Hexagonal Sc3Ir2Ag3 from first principles

Sc3Ir2Ag3 was modelled from Sc3Co2Zn3 (P-62m) by replacing Zn by Ag, then replacing Co by Ir.

We optimised the atoms and lattice with plane-wave r2SCAN in our DFT code, keeping the symmetry. For comparison we relaxed it with the hybrid HSE06 (our DFT code), PBEsol (our DFT code) and the machine-learned potential SevenNet-l3i5.

Computing times, on virtual CPUs of a shared AMD EPYC server
Method | k-points | One run
r2SCAN (our DFT code) | 6×6×11 | 68 s on 1 CPU
r2SCAN (VASP) | 6×6×11 | not given
PBEsol (our DFT code) | 6×6×11 | 50 s on 1 CPU
MS-PBEl (VASP) | 6×6×11 | not given
r2SCAN (our DFT code, second run) | 6×6×11 | 55 s on 1 CPU
HSE06 (our DFT code) | 5×5×9 | 65 s on 6 CPUs
SevenNet-l3i5 | n/a | under 1 s on 1 CPU
One run is the wall time to compute the 8-atom cell from scratch, at fixed geometry with those k-points, plus any analysis of its bands, orbitals and charges, which differs between methods.

HSE06 tends to make a metal's bands too wide and its moments too large, so a GGA is often nearer to measurement. The density of states is a broadened average over interpolated bands, and can be 20% or more from the value at the Fermi level itself.

Formation energy (eV/atom): r2SCAN gives −0.578, HSE06 gives −0.606, PBEsol gives −0.521, SevenNet-l3i5 gives −0.617
Volume per atom (Å³): r2SCAN gives 18.36, HSE06 gives 18.53, PBEsol gives 17.84, SevenNet-l3i5 gives 18.94
Bulk modulus (GPa): r2SCAN gives 114, HSE06 gives 109, PBEsol gives 120, SevenNet-l3i5 gives 112
Density of states at E_F (states/eV per atom): r2SCAN gives 0.43, HSE06 gives 0.37, PBEsol gives 0.47
Shear modulus (GPa): r2SCAN gives 46, HSE06 gives 46, PBEsol gives 47, SevenNet-l3i5 gives 34
Debye temperature from elasticity (K): r2SCAN gives 276, HSE06 gives 278, PBEsol gives 279, SevenNet-l3i5 gives 241

It has no band gap in r2SCAN. It has none in HSE06 either.

At 0 K, PBEsol finds no imaginary vibration at the zone centre.

The crystal is hexagonal (P-62m). Its primitive cell in extended XYZ format, in Å:
8
Lattice="7.2995 0 0 -3.6497 6.3215 0 0 0 3.1829" pbc="T T T"
Sc -2.124 3.678 0
Sc 4.247 0 0
Sc 1.526 2.643 0
Ir 3.65 2.107 1.591
Ir 0 4.214 1.591
Ag -0.818 1.417 1.591
Ag 1.637 0 1.591
Ag 2.831 4.904 1.591